Ti3Ta2Si3 (Ama2)

The starting structure is that of Ti5Si3 (P6_3/mcm), with 2/5 of the Ti replaced by Ta in one ordered arrangement.

We optimised the atoms and lattice with plane-wave r2SCAN in our DFT code, keeping the symmetry. For comparison we relaxed it with PBEsol (our DFT code) and the machine-learned potential PET-OMAD-S.

Computing times, on virtual CPUs of a shared Intel Xeon (Granite Rapids) server
Method | k-points | One run
r2SCAN (our DFT code) | 7×5×5 | 1.8 min on 4 CPUs
r2SCAN (GPAW) | 7×5×5 | not given
PBEsol (our DFT code) | 7×5×5 | 2.5 min on 2 CPUs
r2SCAN+SOC (our DFT code) | 7×5×5 | 8.1 min on 4 CPUs
PET-OMAD-S | n/a | under 1 s on 1 CPU
One run is the wall time to compute the 16-atom cell from scratch, at fixed geometry with those k-points, plus any analysis of its bands, orbitals and charges, which differs between methods.

The density of states is a broadened average over interpolated bands, and can be 20% or more from the value at the Fermi level itself.

Formation energy (eV/atom): r2SCAN gives −0.704, PBEsol gives −0.724, PET-OMAD-S gives −0.737
Bulk modulus (GPa): PET-OMAD-S gives 160
Density of states within 0.4 eV of E_F (states/eV per atom): r2SCAN gives 0.71, PBEsol gives 0.77

At 0 K, PBEsol finds a vibration that is very soft or unstable.

Orthorhombic, Ama2 (No. 40), with a = 5.162 Å, b = 7.481 Å, c = 12.955 Å
Si 4b (1/4, 0.302, 0.3063), 4b (3/4, 0.107, 0.4966), 4b (3/4, 0.196, 0.1978)
Ti 4a (0, 0, 0.3320), 4b (3/4, 0.250, 0.0008), 4b (1/4, 0.124, 0.8747)
Ta 4a (0, 0, 0.6664), 4b (1/4, 0.126, 0.1253)